Relaxed structures: Ti2MnFePt2Al2

In Ti2MnFePt2Al2, one Fe atom in 4 was replaced by Co, Ru or Ag. All runs used one cell of 32 atoms, in which the atoms and the lattice relaxed.

Ti2MnFePt2Al2 (P-4m2), spin-polarized, relaxed in r2SCAN:
{"group": "P-4m2", "cell": {"a": 4.264, "c": 6.033}, "sites": [["Al", "2g", 0, 0.5, 0.7494], ["Fe", "1c", 0.5, 0.5, 0.5], ["Mn", "1a", 0, 0, 0], ["Pt", "1b", 0.5, 0.5, 0], ["Pt", "1d", 0, 0, 0.5], ["Ti", "2g", 0, 0.5, 0.2501]]}

Co substituting for Fe in Ti2MnFePt2Al2 (P-4m2), 1 in 4, spin-polarized, relaxed in PBEsol:
{"group": "I-4m2", "cell": {"a": 8.474, "c": 12.002}, "sites": [["Al", "8i", 0, 0.2497, 0.1257], ["Al", "8i", 0, 0.2502, 0.6259], ["Co", "2c", 0, 0.5, 0.25], ["Fe", "2d", 0, 0.5, 0.75], ["Fe", "4e", 0, 0, 0.2507], ["Mn", "8g", 0.2498, 0.2498, 0.5], ["Pt", "2a", 0, 0, 0], ["Pt", "2b", 0, 0, 0.5], ["Pt", "4f", 0, 0.5, 0], ["Pt", "8h", 0.2498, 0.2502, 0.25], ["Ti", "8i", 0, 0.2489, 0.3755], ["Ti", "8i", 0, 0.2497, 0.8749]]}

Co substituting for Fe in Ti2MnFePt2Al2 (P-4m2), 1 in 4, spin-polarized, relaxed in r2SCAN:
{"group": "I-4m2", "cell": {"a": 8.529, "c": 12.081}, "sites": [["Al", "8i", 0, 0.2492, 0.1252], ["Al", "8i", 0, 0.2504, 0.6257], ["Co", "2c", 0, 0.5, 0.25], ["Fe", "2d", 0, 0.5, 0.75], ["Fe", "4e", 0, 0, 0.2505], ["Mn", "8g", 0.2497, 0.2497, 0.5], ["Pt", "2a", 0, 0, 0], ["Pt", "2b", 0, 0, 0.5], ["Pt", "4f", 0, 0.5, 0.0006], ["Pt", "8h", 0.2493, 0.2507, 0.25], ["Ti", "8i", 0, 0.2486, 0.3756], ["Ti", "8i", 0, 0.2499, 0.8748]]}

Ru substituting for Fe in Ti2MnFePt2Al2 (P-4m2), 1 in 4, spin-polarized, relaxed in PBEsol:
{"group": "I-4m2", "cell": {"a": 8.49, "c": 12.025}, "sites": [["Al", "8i", 0, 0.2471, 0.1245], ["Al", "8i", 0, 0.2511, 0.6262], ["Fe", "2d", 0, 0.5, 0.75], ["Fe", "4e", 0, 0, 0.2506], ["Mn", "8g", 0.2496, 0.2496, 0.5], ["Pt", "2a", 0, 0, 0], ["Pt", "2b", 0, 0, 0.5], ["Pt", "4f", 0, 0.5, 0.0006], ["Pt", "8h", 0.2495, 0.2505, 0.25], ["Ru", "2c", 0, 0.5, 0.25], ["Ti", "8i", 0, 0.2466, 0.3765], ["Ti", "8i", 0, 0.2501, 0.8749]]}

Ru substituting for Fe in Ti2MnFePt2Al2 (P-4m2), 1 in 4, spin-polarized, relaxed in r2SCAN:
{"group": "I-4m2", "cell": {"a": 8.545, "c": 12.09}, "sites": [["Al", "8i", 0, 0.2476, 0.1242], ["Al", "8i", 0, 0.2509, 0.6259], ["Fe", "2d", 0, 0.5, 0.75], ["Fe", "4e", 0, 0, 0.2505], ["Mn", "8g", 0.2496, 0.2496, 0.5], ["Pt", "2a", 0, 0, 0], ["Pt", "2b", 0, 0, 0.5], ["Pt", "4f", 0, 0.5, 0.0008], ["Pt", "8h", 0.2492, 0.2508, 0.25], ["Ru", "2c", 0, 0.5, 0.25], ["Ti", "8i", 0, 0.2472, 0.3763], ["Ti", "8i", 0, 0.2499, 0.8748]]}

Ag substituting for Fe in Ti2MnFePt2Al2 (P-4m2), 1 in 4, spin-polarized, relaxed in PBEsol (doubtful):
{"group": "I-4m2", "cell": {"a": 8.521, "c": 12.068}, "sites": [["Ag", "2c", 0, 0.5, 0.25], ["Al", "8i", 0, 0.2442, 0.123], ["Al", "8i", 0, 0.2524, 0.6269], ["Fe", "2d", 0, 0.5, 0.75], ["Fe", "4e", 0, 0, 0.2509], ["Mn", "8g", 0.2494, 0.2494, 0.5], ["Pt", "2a", 0, 0, 0], ["Pt", "2b", 0, 0, 0.5], ["Pt", "4f", 0, 0.5, 0.5015], ["Pt", "8h", 0.2487, 0.2513, 0.75], ["Ti", "8i", 0, 0.2428, 0.3784], ["Ti", "8i", 0, 0.2513, 0.874]]}

Ag substituting for Fe in Ti2MnFePt2Al2 (P-4m2), 1 in 4, spin-polarized, relaxed in r2SCAN (doubtful):
{"group": "I-4m2", "cell": {"a": 8.684, "c": 12.414}, "sites": [["Ag", "2c", 0, 0.5, 0.25], ["Al", "8i", 0, 0.2446, 0.1246], ["Al", "8i", 0, 0.2515, 0.6305], ["Fe", "2d", 0, 0.5, 0.75], ["Fe", "4e", 0, 0, 0.2493], ["Mn", "8g", 0.2461, 0.2461, 0.5], ["Pt", "2a", 0, 0, 0], ["Pt", "2b", 0, 0, 0.5], ["Pt", "4f", 0, 0.5, 0.5036], ["Pt", "8h", 0.2472, 0.2528, 0.75], ["Ti", "8i", 0, 0.2419, 0.374], ["Ti", "8i", 0, 0.2494, 0.8708]]}
